Relaxed structures: Hf2SSeTe2

Hydrostatic pressure was applied to Hf2SSeTe2. The atoms and the lattice relaxed at each pressure.

Hf2SSeTe2 (Pmm2), relaxed in r2SCAN (VASP):
{"group": "Pmm2", "cell": {"a": 3.824, "b": 12.227, "c": 7.469}, "sites": [["Hf", "2g", 0, 0.1346, 0.0975], ["Hf", "2h", 0.5, 0.3718, 0.5987], ["S", "1b", 0, 0.5, 0.7376], ["S", "1d", 0.5, 0.5, 0.3584], ["Se", "1a", 0, 0, 0.843], ["Se", "1c", 0.5, 0, 0.2597], ["Te", "2g", 0, 0.2197, 0.4754], ["Te", "2h", 0.5, 0.2876, 0.9791]]}

Hf2SSeTe2 (Pmm2), relaxed in PBEsol (VASP):
{"group": "Pmm2", "cell": {"a": 3.676, "b": 12.156, "c": 7.387}, "sites": [["Hf", "2g", 0, 0.1319, 0.0962], ["Hf", "2h", 0.5, 0.374, 0.5991], ["S", "1b", 0, 0.5, 0.7423], ["S", "1d", 0.5, 0.5, 0.3524], ["Se", "1a", 0, 0, 0.8343], ["Se", "1c", 0.5, 0, 0.265], ["Te", "2g", 0, 0.2143, 0.4763], ["Te", "2h", 0.5, 0.2931, 0.9814]]}

Hf2SSeTe2 (Pmm2), relaxed in BEEF-vdW (VASP):
{"group": "Pmm2", "cell": {"a": 3.832, "b": 12.306, "c": 7.525}, "sites": [["Hf", "2g", 0, 0.1342, 0.0957], ["Hf", "2h", 0.5, 0.3727, 0.5976], ["S", "1b", 0, 0.5, 0.7381], ["S", "1d", 0.5, 0.5, 0.3567], ["Se", "1a", 0, 0, 0.8398], ["Se", "1c", 0.5, 0, 0.2618], ["Te", "2g", 0, 0.2183, 0.4769], ["Te", "2h", 0.5, 0.2893, 0.9815]]}

Hf2SSeTe2 (Pmm2), at 0.5 GPa, relaxed in r2SCAN (VASP):
{"group": "Pmm2", "cell": {"a": 3.812, "b": 12.189, "c": 7.421}, "sites": [["Hf", "2g", 0, 0.1347, 0.097], ["Hf", "2h", 0.5, 0.3717, 0.5984], ["S", "1b", 0, 0.5, 0.7383], ["S", "1d", 0.5, 0.5, 0.3563], ["Se", "1a", 0, 0, 0.8407], ["Se", "1c", 0.5, 0, 0.2604], ["Te", "2g", 0, 0.2185, 0.4765], ["Te", "2h", 0.5, 0.2889, 0.9803]]}

Hf2SSeTe2 (Pmm2), at 0.5 GPa, relaxed in PBEsol (VASP):
{"group": "Pmm2", "cell": {"a": 3.655, "b": 12.14, "c": 7.339}, "sites": [["Hf", "2g", 0, 0.1317, 0.0952], ["Hf", "2h", 0.5, 0.374, 0.5988], ["S", "1b", 0, 0.5, 0.7437], ["S", "1d", 0.5, 0.5, 0.3502], ["Se", "1a", 0, 0, 0.8311], ["Se", "1c", 0.5, 0, 0.266], ["Te", "2g", 0, 0.2134, 0.4771], ["Te", "2h", 0.5, 0.2946, 0.9834]]}

Hf2SSeTe2 (Pmm2), at 0.5 GPa, relaxed in BEEF-vdW (VASP):
{"group": "Pmm2", "cell": {"a": 3.818, "b": 12.271, "c": 7.468}, "sites": [["Hf", "2g", 0, 0.1343, 0.0951], ["Hf", "2h", 0.5, 0.3725, 0.5974], ["S", "1b", 0, 0.5, 0.7392], ["S", "1d", 0.5, 0.5, 0.3543], ["Se", "1a", 0, 0, 0.8371], ["Se", "1c", 0.5, 0, 0.2626], ["Te", "2g", 0, 0.2171, 0.4781], ["Te", "2h", 0.5, 0.2906, 0.9829]]}

Hf2SSeTe2 (Pmm2), at 1 GPa, relaxed in r2SCAN (VASP):
{"group": "Pmm2", "cell": {"a": 3.799, "b": 12.159, "c": 7.373}, "sites": [["Hf", "2g", 0, 0.1348, 0.0963], ["Hf", "2h", 0.5, 0.3715, 0.5982], ["S", "1b", 0, 0.5, 0.7393], ["S", "1d", 0.5, 0.5, 0.3543], ["Se", "1a", 0, 0, 0.8381], ["Se", "1c", 0.5, 0, 0.2609], ["Te", "2g", 0, 0.2176, 0.4773], ["Te", "2h", 0.5, 0.2903, 0.9819]]}

Hf2SSeTe2 (Pmm2), at 1 GPa, relaxed in PBEsol (VASP):
{"group": "Pmm2", "cell": {"a": 3.642, "b": 12.119, "c": 7.288}, "sites": [["Hf", "2g", 0, 0.1318, 0.0943], ["Hf", "2h", 0.5, 0.3739, 0.5985], ["S", "1b", 0, 0.5, 0.7449], ["S", "1d", 0.5, 0.5, 0.3481], ["Se", "1a", 0, 0, 0.8281], ["Se", "1c", 0.5, 0, 0.267], ["Te", "2g", 0, 0.2126, 0.478], ["Te", "2h", 0.5, 0.2958, 0.9851]]}

Hf2SSeTe2 (Pmm2), at 1 GPa, relaxed in BEEF-vdW (VASP):
{"group": "Pmm2", "cell": {"a": 3.8, "b": 12.249, "c": 7.416}, "sites": [["Hf", "2g", 0, 0.1342, 0.0948], ["Hf", "2h", 0.5, 0.3726, 0.5969], ["S", "1b", 0, 0.5, 0.7402], ["S", "1d", 0.5, 0.5, 0.3517], ["Se", "1a", 0, 0, 0.8348], ["Se", "1c", 0.5, 0, 0.2637], ["Te", "2g", 0, 0.2161, 0.4791], ["Te", "2h", 0.5, 0.2918, 0.984]]}

Hf2SSeTe2 (Pmm2), at 1.5 GPa, relaxed in r2SCAN (VASP):
{"group": "Pmm2", "cell": {"a": 3.788, "b": 12.132, "c": 7.327}, "sites": [["Hf", "2g", 0, 0.1349, 0.0957], ["Hf", "2h", 0.5, 0.3714, 0.598], ["S", "1b", 0, 0.5, 0.7401], ["S", "1d", 0.5, 0.5, 0.3524], ["Se", "1a", 0, 0, 0.8357], ["Se", "1c", 0.5, 0, 0.2616], ["Te", "2g", 0, 0.2167, 0.4783], ["Te", "2h", 0.5, 0.2913, 0.9831]]}

Hf2SSeTe2 (Pmm2), at 1.5 GPa, relaxed in PBEsol (VASP):
{"group": "Pmm2", "cell": {"a": 3.629, "b": 12.103, "c": 7.239}, "sites": [["Hf", "2g", 0, 0.1317, 0.0935], ["Hf", "2h", 0.5, 0.3739, 0.5983], ["S", "1b", 0, 0.5, 0.7463], ["S", "1d", 0.5, 0.5, 0.346], ["Se", "1a", 0, 0, 0.8253], ["Se", "1c", 0.5, 0, 0.2679], ["Te", "2g", 0, 0.2119, 0.4789], ["Te", "2h", 0.5, 0.2968, 0.9867]]}

Hf2SSeTe2 (Pmm2), at 1.5 GPa, relaxed in BEEF-vdW (VASP):
{"group": "Pmm2", "cell": {"a": 3.745, "b": 12.285, "c": 7.372}, "sites": [["Hf", "2g", 0, 0.1325, 0.0948], ["Hf", "2h", 0.5, 0.3741, 0.5959], ["S", "1b", 0, 0.5, 0.7417], ["S", "1d", 0.5, 0.5, 0.3479], ["Se", "1a", 0, 0, 0.8317], ["Se", "1c", 0.5, 0, 0.2665], ["Te", "2g", 0, 0.215, 0.4802], ["Te", "2h", 0.5, 0.293, 0.9852]]}

Hf2SSeTe2 (Pmm2), at 2 GPa, relaxed in r2SCAN (VASP):
{"group": "Pmm2", "cell": {"a": 3.775, "b": 12.109, "c": 7.285}, "sites": [["Hf", "2g", 0, 0.1349, 0.0952], ["Hf", "2h", 0.5, 0.3714, 0.5978], ["S", "1b", 0, 0.5, 0.7409], ["S", "1d", 0.5, 0.5, 0.3506], ["Se", "1a", 0, 0, 0.8335], ["Se", "1c", 0.5, 0, 0.2623], ["Te", "2g", 0, 0.2159, 0.4791], ["Te", "2h", 0.5, 0.2923, 0.9843]]}

Hf2SSeTe2 (Pmm2), at 2 GPa, relaxed in PBEsol (VASP):
{"group": "Pmm2", "cell": {"a": 3.615, "b": 12.092, "c": 7.192}, "sites": [["Hf", "2g", 0, 0.1317, 0.0927], ["Hf", "2h", 0.5, 0.374, 0.598], ["S", "1b", 0, 0.5, 0.7476], ["S", "1d", 0.5, 0.5, 0.3439], ["Se", "1a", 0, 0, 0.8226], ["Se", "1c", 0.5, 0, 0.2688], ["Te", "2g", 0, 0.2113, 0.4797], ["Te", "2h", 0.5, 0.2977, 0.9881]]}

Hf2SSeTe2 (Pmm2), at 2 GPa, relaxed in BEEF-vdW (VASP):
{"group": "Pmm2", "cell": {"a": 3.716, "b": 12.292, "c": 7.329}, "sites": [["Hf", "2g", 0, 0.1318, 0.0935], ["Hf", "2h", 0.5, 0.3745, 0.5963], ["S", "1b", 0, 0.5, 0.744], ["S", "1d", 0.5, 0.5, 0.3465], ["Se", "1a", 0, 0, 0.8283], ["Se", "1c", 0.5, 0, 0.2672], ["Te", "2g", 0, 0.2144, 0.4809], ["Te", "2h", 0.5, 0.2938, 0.9863]]}
